Relaxed structures: HfPtSi

The crystal structure of HfPtSi was changed from Pnma to Imm2, P-62m or F-43m. The composition was held, and the atoms and the lattice relaxed within each structure's symmetry.

HfPtSi (Imm2), relaxed in LDA (GPAW):
{"group": "Imm2", "cell": {"a": 4.043, "b": 6.6, "c": 7.16}, "sites": [["Hf", "2a", 0, 0, 0.9186], ["Hf", "2b", 0, 0.5, 0.0004], ["Pt", "4d", 0, 0.2931, 0.6309], ["Si", "4d", 0, 0.217, 0.3051]]}

HfPtSi (P-62m), relaxed in LDA (GPAW):
{"group": "P-62m", "cell": {"a": 6.483, "c": 3.845}, "sites": [["Hf", "3f", 0, 0.4142, 0], ["Pt", "3g", 0, 0.742, 0.5], ["Si", "1a", 0, 0, 0], ["Si", "2d", "1/3", "2/3", 0.5]]}
